Relaxed structures: Sn3SSe2

In Sn3SSe2 at 3 GPa, every Sn atom was replaced by Zn, Ge or Cd. Each began in the structure of Sn3SSe2, and the atoms and the lattice relaxed at 3 GPa within its symmetry.

Sn3SSe2 (P-3m1), at 3 GPa, relaxed in PBE (VASP):
{"group": "P-3m1", "cell": {"a": 4.156, "c": 10.18}, "sites": [["S", "1a", 0, 0, 0], ["Se", "2d", "1/3", "2/3", 0.3285], ["Sn", "1b", 0, 0, 0.5], ["Sn", "2d", "1/3", "2/3", 0.8429]]}

Sn3SSe2 (P-3m1), at 3 GPa, relaxed in LDA (CP2K):
{"group": "P-3m1", "cell": {"a": 4.065, "c": 9.931}, "sites": [["S", "1a", 0, 0, 0], ["Se", "2d", "1/3", "2/3", 0.3284], ["Sn", "1b", 0, 0, 0.5], ["Sn", "2d", "1/3", "2/3", 0.8428]]}

Zn3SSe2 (P-3m1), at 3 GPa, relaxed in PBEsol (GPAW):
{"group": "P-3m1", "cell": {"a": 3.615, "c": 8.954}, "sites": [["S", "1a", 0, 0, 0], ["Se", "2d", "1/3", "2/3", 0.3291], ["Zn", "1b", 0, 0, 0.5], ["Zn", "2d", "1/3", "2/3", 0.8444]]}

Zn3SSe2 (P-3m1), at 3 GPa, relaxed in PBE (VASP):
{"group": "P-3m1", "cell": {"a": 3.678, "c": 9.109}, "sites": [["S", "1a", 0, 0, 0], ["Se", "2d", "1/3", "2/3", 0.3291], ["Zn", "1b", 0, 0, 0.5], ["Zn", "2d", "1/3", "2/3", 0.8442]]}

Zn3SSe2 (P-3m1), at 3 GPa, relaxed in LDA (CP2K):
{"group": "P-3m1", "cell": {"a": 3.593, "c": 8.889}, "sites": [["S", "1a", 0, 0, 0], ["Se", "2d", "1/3", "2/3", 0.329], ["Zn", "1b", 0, 0, 0.5], ["Zn", "2d", "1/3", "2/3", 0.8443]]}

Ge3SSe2 (P-3m1), at 3 GPa, relaxed in PBEsol (GPAW):
{"group": "P-3m1", "cell": {"a": 3.826, "c": 9.362}, "sites": [["Ge", "1b", 0, 0, 0.5], ["Ge", "2d", "1/3", "2/3", 0.8436], ["S", "1a", 0, 0, 0], ["Se", "2d", "1/3", "2/3", 0.328]]}

Ge3SSe2 (P-3m1), at 3 GPa, relaxed in PBE (VASP):
{"group": "P-3m1", "cell": {"a": 3.894, "c": 9.532}, "sites": [["Ge", "1b", 0, 0, 0.5], ["Ge", "2d", "1/3", "2/3", 0.8431], ["S", "1a", 0, 0, 0], ["Se", "2d", "1/3", "2/3", 0.3283]]}

Ge3SSe2 (P-3m1), at 3 GPa, relaxed in LDA (CP2K):
{"group": "P-3m1", "cell": {"a": 3.802, "c": 9.301}, "sites": [["Ge", "1b", 0, 0, 0.5], ["Ge", "2d", "1/3", "2/3", 0.8432], ["S", "1a", 0, 0, 0], ["Se", "2d", "1/3", "2/3", 0.328]]}

Cd3SSe2 (P-3m1), at 3 GPa, relaxed in PBEsol (GPAW):
{"group": "P-3m1", "cell": {"a": 3.871, "c": 9.504}, "sites": [["Cd", "1b", 0, 0, 0.5], ["Cd", "2d", "1/3", "2/3", 0.8422], ["S", "1a", 0, 0, 0], ["Se", "2d", "1/3", "2/3", 0.3289]]}

Cd3SSe2 (P-3m1), at 3 GPa, relaxed in PBE (VASP):
{"group": "P-3m1", "cell": {"a": 3.947, "c": 9.688}, "sites": [["Cd", "1b", 0, 0, 0.5], ["Cd", "2d", "1/3", "2/3", 0.842], ["S", "1a", 0, 0, 0], ["Se", "2d", "1/3", "2/3", 0.3289]]}

Cd3SSe2 (P-3m1), at 3 GPa, relaxed in LDA (CP2K):
{"group": "P-3m1", "cell": {"a": 3.859, "c": 9.474}, "sites": [["Cd", "1b", 0, 0, 0.5], ["Cd", "2d", "1/3", "2/3", 0.8416], ["S", "1a", 0, 0, 0], ["Se", "2d", "1/3", "2/3", 0.3292]]}
